Crystal record: IrCo4Si10 (I4/mmm)

This crystal was modelled from RuCo4Si10 (I4/mmm; itself made from CoSi2 by substitution) by replacing Ru by Ir.

Method
Structure relaxed by PBE in the program VASP. Relaxed separately: the machine-learned potential MACE-MPA-0.

Computing times, on virtual CPUs of a shared server
Method | k-points | One run
PBE (VASP) | 9×9×9 | 2.8 min on 8 CPUs
r2SCAN (VASP) | 9×9×9 | 6.7 min on 12 CPUs
MACE-MPA-0 | n/a | under 1 s on 1 CPU
One run is the wall time to compute the 15-atom cell from scratch, at fixed geometry with those k-points, plus any analysis of its bands, orbitals and charges, which differs between methods.

The density of states is a broadened average over interpolated bands, and can be 20% or more from the value at the Fermi level itself. The properties listed below are for a state with no moment on Co.

Structure
{"space_group": "I4/mmm (No. 139)", "abc_angstrom": [3.807, 3.807, 27.613], "angles": [90, 90, 90], "sites": [["Si", "8g", 0, 0.5, 0.1535], ["Si", "8g", 0, 0.5, 0.0573], ["Si", "4d", 0, 0.5, 0.25], ["Co", "4e", 0, 0, 0.3952], ["Co", "4e", 0, 0, 0.2019], ["Ir", "2a", 0, 0, 0]]}

Stability
At 0 K, MACE-MPA-0 finds no imaginary vibration in a supercell of 60 atoms.

Properties
Property | PBE | MACE-MPA-0
Formation energy (eV/atom) | −0.469 | −0.488
Volume per atom (Å³) | 13.34 | 13.46
Bulk modulus (GPa) | n/a | 180
Density of states within 0.4 eV of E_F (states/eV per atom) | 0.36 | n/a

It has no band gap in PBE.